Monoclinic In3GaP2Sb2 from first principles

In3GaP2Sb2 was modelled from In3GaAs2Sb2 (C2/m; itself made from InSb by substitution) by replacing As by P.

How was it computed?
The geometry is from r2SCAN (our DFT code, 500 eV cutoff) under symmetry constraints. Values from the hybrid HSE06 (our DFT code) and PBEsol (our DFT code) follow a separate relaxation.

Computing times, on virtual CPUs of a shared AMD EPYC server
Method | k-points | One run
r2SCAN (our DFT code) | 9×9×5 | 1.8 min on 1 CPU
PBEsol (our DFT code) | 9×9×5 | 74 s on 1 CPU
r2SCAN-L (VASP) | 9×9×5 | not given
r2SCAN+SOC (our DFT code) | 9×9×5 | 58 s on 4 CPUs
HSE06 (our DFT code) | 7×7×4 | 46 s on 6 CPUs
One run is the wall time to compute the 8-atom cell from scratch, at fixed geometry with those k-points, plus any analysis of its bands, orbitals and charges, which differs between methods.

A machine-learned potential finds that this structure, once disturbed, distorts and gains at least 26 meV per atom. The formation energy's elemental references include orthorhombic P. HSE06 tends to make a metal's bands too wide and its moments too large, so a GGA is often nearer to measurement. The density of states is a broadened average over interpolated bands, and can be 20% or more from the value at the Fermi level itself.

Where are the atoms?
The crystal is monoclinic (C2/m). Its primitive cell in extended XYZ format, in Å:
8
Lattice="6.8194 -1.9556 -0.2159 6.8194 1.9556 -0.2159 -1.4604 0 7.0565" pbc="T T T"
Ga 6.089 0 3.312
P 0.998 0 2.682
P 11.18 0 3.943
In 0 0 0
In 2.66 0 4.866
In 9.519 0 1.759
Sb 7.351 0 5.78
Sb 4.827 0 0.845

What is known of its stability?
At 0 K, r2SCAN finds it unstable, with imaginary vibration at the zone centre (down to 68i cm⁻¹), though PBEsol finds no imaginary vibration at the zone centre.

What does the calculation predict?
Property | Method and value
Formation energy (eV/atom) | r2SCAN gives −0.010, HSE06 gives 0.034, PBEsol gives 0.013
Volume per atom (Å³) | r2SCAN gives 23.37, HSE06 gives 23.24, PBEsol gives 22.68
Bulk modulus (GPa) | HSE06 gives 61, PBEsol gives 66
Density of states at E_F (states/eV per atom) | r2SCAN gives 0.40, HSE06 gives 0.35, PBEsol gives 0.40
Shear modulus (GPa) | PBEsol gives 25
Debye temperature from elasticity (K) | PBEsol gives 228

It has no band gap in r2SCAN. It has none in HSE06 either.